Relaxed structures from a DFT study of F on Te's site in Te (P3121)

They can include metastable forms and reference structures, such as a clean host or a free molecule. Learned potentials proposed many of the starting structures, and made any amorphous part.

A periodic cell (FTe116, charge +1), relaxed in r2SCAN+rVV10:
117
Lattice="11.1806 11.6192 5.9455 -11.1806 11.6192 -5.9455 -6.7084 11.6192 11.8911" pbc="T T T"
Te -5.071 8.779 -1.982
Te -7.4 12.632 -2.047
Te -9.546 16.539 -1.981
Te -5.066 16.556 -1.973
Te -0.766 22.107 -0.079
Te -5.09 6.683 -0.011
Te -0.624 6.707 0.002
Te -7.324 10.59 -0.036
Te -2.824 10.592 -0.01
Te -9.519 14.477 0.028
Te -5.101 14.458 -0.018
Te -0.61 14.458 -0.012
Te -7.305 18.327 0.009
Te -2.781 18.312 0.023
Te -11.775 18.361 0.007
F 0.28 23.102 1.337
Te -1.056 3.882 1.942
Te -5.542 11.605 1.947
Te 3.425 3.872 1.994
Te -3.297 7.707 1.988
Te 1.164 7.739 1.987
Te -1.055 11.624 1.977
Te 3.409 11.617 1.99
Te -12.121 15.499 2
Te -7.709 15.496 1.978
Te -3.308 15.476 1.967
Te 1.176 15.471 1.98
Te -5.522 19.34 1.991
Te -1.014 19.347 2.004
Te 3.475 19.336 1.965
Te -14.449 19.363 1.994
Te -10.018 19.378 2.015
Te -3.265 23.2 1.967
Te -2.829 5.05 3.829
Te -7.301 12.651 3.943
Te 3.89 16.511 3.944
Te 1.683 20.39 3.913
Te -5.083 24.236 3.936
Te -5.087 8.779 3.975
Te -0.609 8.807 3.959
Te 3.857 8.794 3.973
Te 1.623 12.65 3.972
Te 6.119 12.647 3.969
Te -2.848 12.655 3.96
Te -9.541 16.523 3.96
Te -5.067 16.524 3.981
Te -0.605 16.512 3.963
Te -11.822 20.435 3.98
Te -7.294 20.378 3.979
Te -2.828 20.39 3.964
Te -0.928 24.503 4.327
Te -7.291 10.574 5.934
Te -2.831 10.59 5.949
Te 3.865 14.436 5.936
Te 8.34 14.44 5.932
Te -11.79 18.327 5.944
Te -2.817 18.326 5.944
Te 1.632 18.373 5.913
Te -7.33 26.059 5.918
Te -2.785 26.076 5.874
Te 1.639 10.577 5.955
Te 6.12 10.566 5.955
Te -9.529 14.444 5.952
Te -5.058 14.453 5.969
Te -0.615 14.456 5.961
Te -7.298 18.305 5.958
Te -14.077 22.21 5.991
Te -9.531 22.197 5.955
Te -5.061 22.192 5.952
Te -0.676 22.283 6.042
Te -5.509 11.594 7.924
Te -1.057 11.624 7.946
Te 3.427 11.605 7.931
Te -7.742 15.469 7.927
Te 1.181 15.514 7.919
Te 5.649 15.478 7.901
Te -10.005 19.353 7.931
Te -1.04 19.377 7.925
Te 3.421 19.372 7.917
Te -12.277 23.233 7.927
Te -7.755 23.242 7.933
Te -10.01 27.106 7.931
Te -5.56 27.073 7.904
Te -3.281 15.482 7.956
Te -5.519 19.311 7.952
Te -3.299 23.224 7.961
Te 1.192 23.243 7.974
Te -7.34 12.582 9.895
Te -2.851 12.64 9.936
Te 1.649 12.641 9.911
Te -9.542 16.51 9.895
Te -0.579 16.542 9.916
Te 3.874 16.531 9.884
Te -7.307 20.393 9.903
Te -2.842 20.399 9.913
Te 1.654 20.397 9.919
Te -9.561 24.285 9.886
Te -5.097 24.282 9.931
Te -0.601 24.271 9.947
Te -2.806 28.102 9.885
Te -7.298 28.168 9.93
Te -5.068 32.014 9.916
Te -5.082 16.443 9.97
Te -0.606 14.454 11.899
Te -2.824 18.325 11.896
Te 1.675 18.335 11.91
Te 6.118 18.329 11.903
Te -5.082 22.2 11.905
Te -0.615 22.183 11.907
Te -2.825 26.054 11.893
Te -5.031 29.919 11.885
Te -5.064 14.4 11.953
Te -1.072 19.37 13.884
Te 3.488 19.366 13.87
Te 1.181 23.222 13.869
Te -1.026 27.09 13.866
Te 1.738 20.463 15.895

A periodic cell (FTe53, charge -1), relaxed in r2SCAN+rVV10:
54
Lattice="-13.4167 0 0 -6.7084 -11.6192 0 -6.7084 3.8731 11.8911" pbc="T T T"
Te -14.007 -8.809 0.042
Te -9.535 -8.846 0.042
Te -5.091 -8.779 0.017
Te -16.23 -4.894 0.053
Te -11.783 -4.9 0.053
Te -7.321 -4.927 0.06
Te -9.572 -0.989 0.111
Te -4.978 -1.011 0.072
F -12.821 -0.274 1.024
Te -16.743 -7.753 1.992
Te -7.732 -7.79 2.025
Te -12.191 -7.748 2.007
Te -5.523 -3.86 2.028
Te -14.455 -3.845 2.031
Te -10.021 -3.824 2.042
Te -7.725 0.029 2.038
Te -3.041 0.031 2.064
Te -13.78 0.934 3.877
Te -18.524 -6.776 3.956
Te -9.488 -6.754 3.98
Te -13.972 -6.734 3.953
Te -16.238 -2.837 3.979
Te -11.785 -2.795 3.979
Te -7.272 -2.832 3.984
Te -9.51 1.036 3.958
Te -4.896 1.036 3.965
Te -18.722 -8.966 5.866
Te -14.002 -8.84 5.93
Te -14.055 -0.981 5.919
Te -22.982 -8.83 6.013
Te -16.3 -4.983 5.991
Te -20.735 -4.947 5.989
Te -11.811 -4.895 5.951
Te -18.427 -1.032 5.997
Te -9.541 -1.005 5.982
Te -16.82 -7.799 7.88
Te -12.186 -7.766 7.885
Te -7.738 0.047 7.935
Te -21.223 -7.754 7.995
Te -18.954 -3.869 7.964
Te -14.541 -3.882 7.957
Te -10.03 -3.85 7.96
Te -16.632 0.029 7.983
Te -12.335 0.051 7.988
Te -14.024 -6.82 9.839
Te -18.441 -6.742 9.907
Te -20.703 -2.839 9.919
Te -16.246 -2.85 9.927
Te -11.782 -2.825 9.926
Te -18.453 1.058 9.918
Te -9.529 1.114 9.902
Te -22.957 -6.696 9.973
Te -14.044 1.09 9.976
Te -7.42 2.673 11.7

A periodic cell (FTe53, net moment 1 μB), relaxed in r2SCAN+rVV10 with forces of up to 0.12 eV/Å left:
54
Lattice="-13.4167 0 0 -6.7084 -11.6192 0 -6.7084 3.8731 11.8911" pbc="T T T"
Te -13.994 -8.798 0.036
Te -9.544 -8.812 0.026
Te -18.453 -8.713 0.033
Te -7.317 -4.889 0.036
Te -5.033 -1.029 0.037
Te -16.211 -4.879 0.057
Te -11.775 -4.917 0.058
Te -9.567 -0.979 0.105
F -12.975 -0.255 1.223
Te -16.682 -7.682 2.008
Te -12.195 -7.732 2.011
Te -7.756 -7.741 2.011
Te -9.975 -3.859 2.033
Te -14.439 -3.824 2.038
Te -5.519 -3.832 2.01
Te -7.698 0.042 2.026
Te -3.19 0.026 2.02
Te -9.51 -6.667 3.945
Te -9.5 1.045 3.942
Te -18.472 -6.677 3.95
Te -13.957 -6.71 3.97
Te -16.235 -2.802 3.973
Te -11.724 -2.835 3.98
Te -7.261 -2.795 3.977
Te -5 1.059 3.96
Te -14.019 1.122 4.082
Te -18.558 -8.823 5.93
Te -22.974 -8.794 5.975
Te -14.003 -8.82 5.959
Te -20.727 -4.908 5.986
Te -16.272 -4.932 5.98
Te -11.79 -4.905 5.975
Te -18.457 -1.033 5.992
Te -9.501 -0.993 5.982
Te -14.067 -0.939 5.959
Te -12.173 -7.753 7.914
Te -16.728 -7.732 7.903
Te -7.69 0.058 7.94
Te -21.173 -7.726 7.985
Te -18.932 -3.844 7.959
Te -14.517 -3.849 7.956
Te -9.978 -3.827 7.968
Te -16.66 0.043 7.98
Te -12.29 0.078 7.985
Te -14.004 -6.779 9.907
Te -18.452 -6.7 9.888
Te -20.685 -2.81 9.916
Te -16.235 -2.812 9.915
Te -11.75 -2.779 9.917
Te -18.455 1.071 9.944
Te -9.482 1.119 9.904
Te -22.923 -6.699 9.965
Te -14.036 1.118 9.954
Te -7.434 2.712 11.764

A periodic cell (FTe53, charge +1), relaxed in HSE06:
54
Lattice="-13.4167 0 0 -6.7084 -11.6192 0 -6.7084 3.8731 11.8911" pbc="T T T"
Te -13.96 -8.796 0.009
Te -11.736 -4.931 0.029
Te -7.282 -4.885 0.007
Te -5.053 -1.017 0.008
Te -16.206 -4.986 0.124
Te -9.521 -0.998 0.052
Te -7.761 -7.746 1.948
Te -12.224 -7.751 1.98
Te -16.675 -7.66 1.97
Te -14.485 -3.876 2.027
Te -9.977 -3.906 2.002
Te -5.559 -3.839 1.987
Te -7.741 0.024 1.99
Te -3.314 0.023 1.997
F -13.045 0.22 2.743
Te -18.439 -6.676 3.917
Te -13.942 -6.734 3.93
Te -9.448 -6.749 3.914
Te -7.255 -2.833 3.949
Te -9.455 1.032 3.921
Te -5.01 1.032 3.949
Te -11.665 -2.904 3.965
Te -16.215 -2.844 3.966
Te -14.156 1.139 4.093
Te -22.859 -8.818 5.939
Te -18.498 -8.756 5.897
Te -13.981 -8.805 5.911
Te -20.678 -4.894 5.947
Te -11.721 -4.895 5.944
Te -14.056 -0.94 5.936
Te -16.228 -4.904 5.957
Te -18.456 -1.014 5.972
Te -9.465 -0.954 5.95
Te -12.234 -7.796 7.876
Te -21.129 -7.749 7.944
Te -16.748 -7.731 7.874
Te -18.944 -3.864 7.928
Te -14.505 -3.861 7.928
Te -9.958 -3.851 7.921
Te -7.672 0.011 7.897
Te -12.311 0.082 7.942
Te -16.668 -0.005 7.957
Te -14.051 -6.882 9.786
Te -22.867 -6.772 9.9
Te -18.437 -6.732 9.876
Te -20.649 -2.881 9.895
Te -16.201 -2.862 9.889
Te -11.691 -2.809 9.87
Te -18.396 0.976 9.899
Te -9.509 1.008 9.87
Te -14.005 1.07 9.923
Te -7.699 2.532 11.42
Te -16.223 -4.92 11.876
Te -25.096 -4.792 11.859

A periodic cell (FTe53, net moment 1 μB), relaxed in HSE06:
54
Lattice="-13.4167 0 0 -6.7084 -11.6192 0 -6.7084 3.8731 11.8911" pbc="T T T"
Te -16.247 -4.915 0.004
Te -11.772 -4.89 0.011
Te -7.279 -4.88 0.002
Te -9.52 -1.022 0.021
Te -4.991 -1.026 0.001
Te -7.759 -7.74 1.937
Te -12.24 -7.751 1.97
Te -16.711 -7.712 1.956
Te -14.519 -3.857 1.97
Te -10.014 -3.901 1.994
Te -5.538 -3.853 1.982
Te -7.746 -0.001 1.978
Te -3.238 0.024 1.977
F -12.925 0.277 2.807
Te -13.962 -6.754 3.921
Te -9.447 -6.765 3.91
Te -18.438 -6.731 3.917
Te -7.25 -2.852 3.941
Te -16.223 -2.832 3.929
Te -9.454 1.009 3.919
Te -4.968 1.01 3.935
Te -11.713 -2.922 3.954
Te -14.121 1.152 4.106
Te -22.865 -8.834 5.929
Te -18.473 -8.772 5.932
Te -14.004 -8.812 5.915
Te -20.684 -4.895 5.945
Te -16.238 -4.891 5.926
Te -11.758 -4.93 5.928
Te -9.51 -1.013 5.923
Te -18.44 -1.008 5.964
Te -14.049 -0.913 5.979
Te -21.132 -7.768 7.937
Te -12.257 -7.801 7.879
Te -16.701 -7.748 7.9
Te -18.953 -3.863 7.926
Te -14.531 -3.851 7.908
Te -10.014 -3.873 7.916
Te -7.796 0.005 7.919
Te -16.721 0.032 7.962
Te -12.251 0.054 7.968
Te -22.876 -6.784 9.883
Te -18.412 -6.756 9.873
Te -13.989 -6.832 9.857
Te -20.68 -2.875 9.88
Te -11.739 -2.862 9.876
Te -16.216 -2.838 9.873
Te -18.479 1.043 9.908
Te -9.551 1 9.872
Te -13.982 1.055 9.916
Te -7.348 2.755 11.71
Te -25.139 -4.86 11.857
Te -20.683 -4.92 11.888
Te -16.22 -4.911 11.866

A periodic cell (FTe53, charge -1), relaxed in HSE06:
54
Lattice="-13.4167 0 0 -6.7084 -11.6192 0 -6.7084 3.8731 11.8911" pbc="T T T"
Te -11.803 -4.852 0.007
Te -7.291 -4.869 0.006
Te -13.858 -1.009 0.026
Te -9.525 -1.03 0.024
Te -16.749 -7.756 1.937
Te -7.772 -7.759 1.94
Te -14.479 -3.798 1.941
Te -7.709 -0.018 1.949
Te -3.1 -0.034 1.896
Te -12.253 -7.755 1.953
Te -10.049 -3.891 1.997
Te -5.533 -3.863 1.976
F -12.731 0.354 2.976
Te -18.439 -6.76 3.909
Te -13.963 -6.753 3.909
Te -9.477 -6.789 3.903
Te -7.252 -2.859 3.934
Te -16.21 -2.819 3.905
Te -9.421 0.977 3.881
Te -4.918 0.971 3.871
Te -11.744 -2.944 3.972
Te -14.098 1.153 4.142
Te -22.916 -8.872 5.912
Te -18.449 -8.774 5.938
Te -13.997 -8.822 5.899
Te -11.777 -4.957 5.944
Te -20.696 -4.902 5.934
Te -16.245 -4.868 5.912
Te -18.441 -0.985 5.943
Te -9.508 -1.026 5.899
Te -14.063 -0.907 6.008
Te -21.165 -7.791 7.909
Te -12.291 -7.799 7.908
Te -16.661 -7.744 7.895
Te -18.978 -3.859 7.913
Te -10.033 -3.888 7.922
Te -14.552 -3.838 7.902
Te -7.822 0.002 7.911
Te -12.257 0.043 7.977
Te -16.799 0.069 7.983
Te -9.596 0.978 9.835
Te -22.883 -6.81 9.879
Te -18.395 -6.77 9.855
Te -13.977 -6.819 9.925
Te -20.694 -2.86 9.871
Te -11.764 -2.898 9.883
Te -16.242 -2.828 9.858
Te -14.005 1.068 9.923
Te -18.599 1.136 9.966
Te -11.784 -4.924 11.833
Te -20.696 -4.91 11.872
Te -16.223 -4.906 11.855
Te -9.527 -0.994 11.858
Te -11.652 2.835 11.869

A periodic cell (FTe53, charge +1), relaxed in DD-RSH-CAM:
54
Lattice="-13.4167 0 0 -6.7084 -11.6192 0 -6.7084 3.8731 11.8911" pbc="T T T"
Te -13.972 -8.815 0.012
Te -11.755 -4.947 0.029
Te -7.299 -4.902 0.002
Te -9.514 -1.019 0.034
Te -5.062 -1.039 0.001
Te -16.218 -5 0.109
Te -7.734 -7.743 1.946
Te -12.197 -7.75 1.984
Te -16.656 -7.664 1.971
Te -14.464 -3.874 2.013
Te -9.957 -3.901 2.003
Te -5.532 -3.84 1.983
Te -7.721 0.025 1.996
Te -3.3 0.028 2.002
F -13.045 0.227 2.746
Te -18.449 -6.666 3.918
Te -13.954 -6.722 3.928
Te -9.449 -6.726 3.91
Te -7.258 -2.815 3.945
Te -9.442 1.052 3.944
Te -11.68 -2.896 3.964
Te -16.219 -2.821 3.959
Te -5.015 1.053 3.955
Te -14.165 1.152 4.088
Te -22.863 -8.842 5.931
Te -18.514 -8.783 5.904
Te -13.996 -8.826 5.919
Te -20.691 -4.914 5.948
Te -11.736 -4.923 5.941
Te -14.084 -0.97 5.92
Te -9.475 -0.998 5.948
Te -16.242 -4.936 5.952
Te -18.473 -1.04 5.976
Te -12.22 -7.789 7.884
Te -16.725 -7.734 7.882
Te -18.919 -3.863 7.93
Te -14.491 -3.855 7.92
Te -9.941 -3.845 7.925
Te -7.658 0.01 7.894
Te -21.108 -7.746 7.953
Te -16.653 0.005 7.962
Te -12.28 0.073 7.951
Te -14.059 -6.851 9.806
Te -22.874 -6.741 9.902
Te -18.448 -6.709 9.877
Te -20.659 -2.861 9.891
Te -16.208 -2.839 9.887
Te -11.701 -2.785 9.874
Te -18.415 0.998 9.895
Te -9.529 1.023 9.864
Te -14.012 1.088 9.918
Te -7.683 2.531 11.431
Te -16.237 -4.944 11.879
Te -25.109 -4.802 11.861

A periodic cell (FTe53, net moment 1 μB), relaxed in DD-RSH-CAM:
54
Lattice="-13.4167 0 0 -6.7084 -11.6192 0 -6.7084 3.8731 11.8911" pbc="T T T"
Te -16.26 -4.938 0.006
Te -11.785 -4.911 0.011
Te -7.294 -4.9 0.002
Te -9.528 -1.04 0.014
Te -5.008 -1.048 0
Te -7.732 -7.745 1.941
Te -12.218 -7.751 1.971
Te -16.691 -7.715 1.958
Te -9.995 -3.893 1.994
Te -14.493 -3.849 1.966
Te -5.517 -3.85 1.982
Te -7.728 0.001 1.98
Te -3.212 0.021 1.977
F -12.917 0.282 2.818
Te -18.447 -6.711 3.916
Te -13.971 -6.733 3.918
Te -9.456 -6.739 3.902
Te -16.232 -2.813 3.924
Te -7.259 -2.832 3.94
Te -9.451 1.025 3.924
Te -4.978 1.027 3.932
Te -11.722 -2.909 3.957
Te -14.13 1.164 4.107
Te -22.871 -8.859 5.92
Te -18.485 -8.796 5.929
Te -14.018 -8.834 5.914
Te -20.697 -4.914 5.944
Te -16.251 -4.909 5.926
Te -11.774 -4.95 5.928
Te -9.522 -1.037 5.921
Te -18.453 -1.03 5.965
Te -14.059 -0.941 5.967
Te -21.107 -7.765 7.941
Te -12.241 -7.793 7.882
Te -16.678 -7.746 7.902
Te -18.931 -3.861 7.927
Te -9.99 -3.872 7.918
Te -14.512 -3.843 7.904
Te -7.775 0.005 7.916
Te -16.697 0.034 7.965
Te -12.227 0.049 7.973
Te -22.882 -6.765 9.883
Te -13.995 -6.814 9.877
Te -18.419 -6.735 9.874
Te -20.687 -2.856 9.879
Te -16.223 -2.819 9.87
Te -11.75 -2.841 9.87
Te -9.572 1.016 9.866
Te -18.492 1.065 9.91
Te -13.997 1.075 9.917
Te -7.358 2.738 11.723
Te -20.697 -4.94 11.89
Te -16.23 -4.932 11.868
Te -11.736 -4.87 11.853

A periodic cell (FTe53, charge -1), relaxed in DD-RSH-CAM:
54
Lattice="-13.4167 0 0 -6.7084 -11.6192 0 -6.7084 3.8731 11.8911" pbc="T T T"
Te -11.815 -4.88 0.014
Te -7.31 -4.888 0.001
Te -13.895 -1.051 0.043
Te -16.726 -7.751 1.936
Te -7.744 -7.755 1.935
Te -14.453 -3.791 1.946
Te -3.08 -0.034 1.899
Te -12.225 -7.756 1.961
Te -10.018 -3.883 2.001
Te -5.51 -3.853 1.972
Te -7.691 -0.016 1.956
F -12.72 0.364 2.966
Te -9.476 -6.766 3.896
Te -18.452 -6.742 3.902
Te -13.967 -6.732 3.909
Te -16.219 -2.793 3.894
Te -7.258 -2.841 3.933
Te -9.428 0.999 3.894
Te -4.927 0.986 3.875
Te -11.748 -2.924 3.968
Te -14.098 1.162 4.126
Te -22.922 -8.893 5.904
Te -18.469 -8.798 5.934
Te -14.024 -8.832 5.91
Te -11.789 -4.978 5.941
Te -20.714 -4.918 5.939
Te -16.255 -4.885 5.903
Te -9.526 -1.055 5.901
Te -18.46 -1.017 5.946
Te -14.066 -0.934 5.998
Te -21.133 -7.788 7.918
Te -12.278 -7.791 7.918
Te -16.648 -7.745 7.896
Te -18.947 -3.858 7.917
Te -10.018 -3.882 7.925
Te -14.531 -3.843 7.902
Te -7.803 0.011 7.909
Te -12.235 0.044 7.991
Te -16.765 0.067 7.976
Te -9.604 1.008 9.848
Te -22.889 -6.782 9.873
Te -18.402 -6.753 9.855
Te -13.986 -6.799 9.948
Te -11.783 -2.87 9.879
Te -20.702 -2.841 9.868
Te -16.247 -2.807 9.856
Te -14.029 1.084 9.925
Te -18.592 1.134 9.964
Te -11.797 -4.927 11.83
Te -20.707 -4.933 11.876
Te -16.235 -4.936 11.859
Te -9.55 -1.014 11.853
Te -16.227 2.817 11.888
Te -11.676 2.811 11.863
